Crystal record: Hg2Be3SSe4 (R3m)

This crystal was derived from Hg2Zn3SSe4 (R3m; itself made from Zn5SSe4 by substitution) by replacing Zn by Be.

HSE06: hybrid DFT (VASP), gave the structure
r2SCAN: meta-GGA DFT (VASP), relaxed for itself
PET-MAD-S 1.6: machine-learned potential, relaxed for itself
SCAN+rVV10: meta-GGA DFT (VASP), at the HSE06 geometry

Computing times, on virtual CPUs of a shared Intel Xeon server
Method | k-points | One run
HSE06 (VASP) | 3×3×3 | 4.4 min on 4 CPUs
r2SCAN (VASP) | 7×7×7 | 3.6 min on 4 CPUs
SCAN+rVV10 (VASP) | 7×7×7 | 7.1 min on 2 CPUs
PET-MAD-S 1.6 | n/a | under 1 s on 1 CPU
One run is the wall time to compute the 10-atom cell from scratch, at fixed geometry with those k-points, plus any analysis of its bands, orbitals and charges, which differs between methods. Semilocal runs correct the energies, forces and stresses of HSE06 (VASP) for a coarse k-mesh, and a single run's time leaves them out.

Spin-orbit coupling is left out of the properties listed below, though the crystal holds Hg. The formation energy's elemental references include the S8 molecule. SCAN+rVV10 is the meta-GGA SCAN with nonlocal correlation for dispersion forces. SCAN+rVV10 typically makes a semiconductor's gap 0.8 eV too narrow. The HSE06 k-mesh is coarse, which can put its gap about 0.1 eV off.

The crystal is trigonal, R3m (No. 160, hexagonal axes), with a = 3.857 Å, c = 48.802 Å. Its sites are S 3a (0, 0, 0.0363); Be 3a (0, 0, 0.9943), 3a (0, 0, 0.2084), 3a (0, 0, 0.6014); Se 3a (0, 0, 0.4466), 3a (0, 0, 0.8611), 3a (0, 0, 0.2536), 3a (0, 0, 0.6465); Hg 3a (0, 0, 0.3937), 3a (0, 0, 0.8081).

At 0 K, PET-MAD-S 1.6 finds a vibration that is very soft or unstable.

Band gap (eV): HSE06 gives 1.04, r2SCAN gives 0.47, SCAN+rVV10 gives 0.37
Formation energy (eV/atom): HSE06 gives −0.583, r2SCAN gives −0.570, PET-MAD-S 1.6 gives −0.586
Volume per atom (Å³): HSE06 gives 20.96, r2SCAN gives 21.10, PET-MAD-S 1.6 gives 21.10
Bulk modulus (GPa): PET-MAD-S 1.6 gives 61
Harmonic-mean electron mass (m_e): r2SCAN gives 0.122
Harmonic-mean hole mass (m_e): r2SCAN gives 0.26

In HSE06 the gap is direct; the valence edge is mainly Se p.